Computed properties of LaSbFe2O6 (R3)

This crystal was derived from LaBiRu2O6 (R3; itself made from BiFeO3 by substitution) by replacing Bi by Sb, then replacing Ru by Fe.

We optimised the atoms and lattice with plane-wave PBE in VASP, keeping the symmetry. We then ran rSCAN (VASP) on the result. For comparison we relaxed it with the machine-learned potential PET-OMat-S.

Computing times, on virtual CPUs of a shared server
Method | k-points | One run
PBE (VASP) | 7×7×7 | 1.8 min on 12 CPUs
rSCAN (VASP) | 7×7×7 | 5 min on 8 CPUs
PET-OMat-S | n/a | under 1 s on 1 CPU
One run is the wall time to compute the 10-atom cell from scratch, at fixed geometry with those k-points, plus any analysis of its bands, orbitals and charges, which differs between methods.

PBE often misses the gap of magnetic compounds like this one. The density of states is a broadened average over interpolated bands, and can be 20% or more from the value at the Fermi level itself. Bulk LaSbFe2O6 was computed with parallel spins. At its relaxed geometry under PBE, one antiparallel start ends about 170 meV per magnetic atom higher, and no other order was tried.

Property | Method and value
Formation energy (eV/atom) | PBE gives −1.784
Spin moment per atom (μB) | PBE gives 0.60, rSCAN gives 0.68
Volume per atom (Å³) | PBE gives 12.03, PET-OMat-S gives 12.75
Bulk modulus (GPa) | PET-OMat-S gives 100
Density of states at E_F (states/eV per atom) | PBE gives 0.41, rSCAN gives 0.48

It has no band gap in PBE, and the states at the Fermi level are mainly Fe d.

At 0 K, PET-OMat-S finds no imaginary vibration in a supercell of 80 atoms.

data_LaSbFe2O6
_symmetry_space_group_name_H-M 'R3'
_symmetry_Int_Tables_number 146
_cell_length_a 5.52
_cell_length_b 5.52
_cell_length_c 13.678
_cell_angle_alpha 90
_cell_angle_beta 90
_cell_angle_gamma 120
loop_
_atom_site_label
_atom_site_fract_x
_atom_site_fract_y
_atom_site_fract_z
O1 0.3502 0.2331 0.2181
O2 0.0122 0.4492 0.0374
Fe1 0 0 0.7725
Fe2 0 0 0.2929
La1 0 0 0.5217
Sb1 0 0 0.9927